Relaxed structures: PtRu5Al6

In PtRu5Al6, every Ru atom was replaced by Co, Rh or Ir. Each began in the structure of PtRu5Al6, and the atoms and the lattice relaxed within its symmetry.

PtCo5Al6 (Cmmm), spin-polarized, relaxed in r2SCAN (VASP):
{"group": "Cmmm", "cell": {"a": 4.06, "b": 12.181, "c": 5.779}, "sites": [["Al", "4l", 0, 0.5, 0.2355], ["Al", "8n", 0, 0.1719, 0.2435], ["Co", "2a", 0, 0, 0], ["Co", "4i", 0, 0.3344, 0], ["Co", "4j", 0, 0.3342, 0.5], ["Pt", "2d", 0, 0, 0.5]]}

PtIr5Al6 (Cmmm), relaxed in PBEsol (VASP):
{"group": "Cmmm", "cell": {"a": 4.111, "b": 12.333, "c": 6.429}, "sites": [["Al", "4l", 0, 0.5, 0.2446], ["Al", "8n", 0, 0.1679, 0.2469], ["Ir", "2a", 0, 0, 0], ["Ir", "4i", 0, 0.3337, 0], ["Ir", "4j", 0, 0.3342, 0.5], ["Pt", "2d", 0, 0, 0.5]]}

PtCo5Al6 (Cmmm), held on the lattice of PtRu5Al6, spin-polarized, relaxed in r2SCAN (VASP):
{"group": "Cmmm", "cell": {"a": 4.22, "b": 12.663, "c": 5.992}, "sites": [["Al", "4l", 0, 0.5, 0.2359], ["Al", "8n", 0, 0.1717, 0.2432], ["Co", "2a", 0, 0, 0], ["Co", "4i", 0, 0.3345, 0], ["Co", "4j", 0, 0.3341, 0.5], ["Pt", "2d", 0, 0, 0.5]]}

PtCo5Al6 (Cmmm), held on the lattice of PtRu5Al6, spin-polarized, relaxed in PBEsol (VASP):
{"group": "Cmmm", "cell": {"a": 4.213, "b": 12.64, "c": 5.975}, "sites": [["Al", "4l", 0, 0.5, 0.2367], ["Al", "8n", 0, 0.1716, 0.2442], ["Co", "2a", 0, 0, 0], ["Co", "4i", 0, 0.3347, 0], ["Co", "4j", 0, 0.3342, 0.5], ["Pt", "2d", 0, 0, 0.5]]}
